Crystal record: Hf6Co7Zn16 (Fm-3m)

The starting structure is that of Hf6Ni7Ga16 (Fm-3m), with Ni replaced by Co, and Ga replaced by Zn.

Method
VASP relaxed the atoms and the lattice in PBE, with PBE PAW potentials (Co, Zn, Hf_pv), a 520 eV cutoff, Gaussian smearing of 0.1 eV and 4×4×4 k-points along the computed cell's own vectors. The spins are collinear and spin–orbit coupling is left out, so no moment has an orbital part. An atom's moment is the part within a sphere round it, so the atoms' moments needn't add up to the cell's. In a test, such moments on V to Ni lay typically 0.2 to 0.4 μB from measured ordered moments.

Computing times, on virtual CPUs of a shared Intel Xeon server
Method | k-points | Work | Runs | Total CPU time
PBE (VASP) | 4×4×4 | 1 cell of 29 atoms, relaxed | 2 | 2.9 h
A total includes any relaxation, mostly from another method's geometry, and further runs for band edges, spin states, other properties or references, whose cells and meshes can differ.

The PBE formation energy is against the pure elements, each relaxed by the same method, and has no fitted corrections. In a test on known compounds, such values lay typically 0.05 eV per atom from measured enthalpies, and over 0.18 in one case of ten. It doesn't show whether the crystal is stable against other compounds.

Structure
The crystal is cubic, Fm-3m (No. 225), with a = 11.926 Å. These and the sites are of the conventional cell, and the computed one has 29 atoms.

Element | Site | Position | Spin moment in PBE (μB)
Co | 4a | 0, 0, 0 | 0.71
Co | 24d | 0, 1/4, 1/4 | 0.29
Zn | 32f | 0.1201, 0.1201, 0.1201 | 0.00
Zn | 32f | 0.1655, 0.1655, 0.3345 | 0.00
Hf | 24e | 0, 0, 0.2945 | 0.02

Results
Net spin moment of the 29-atom cell: PBE gives 2.68 μB
Formation energy: PBE gives −0.160 eV/atom
Volume: PBE gives 14.62 Å³ per atom

In PBE the state given has parallel spins, and no gap or one of under 0.1 eV. Its spins started with sizes of 2.5 μB on Co. The crystal was relaxed from a start with parallel spins. No other order was tried, so the true one is left open. The relaxation kept the symmetry of the atoms and their starting spins. Any distortions of under 0.02 Å were then averaged out.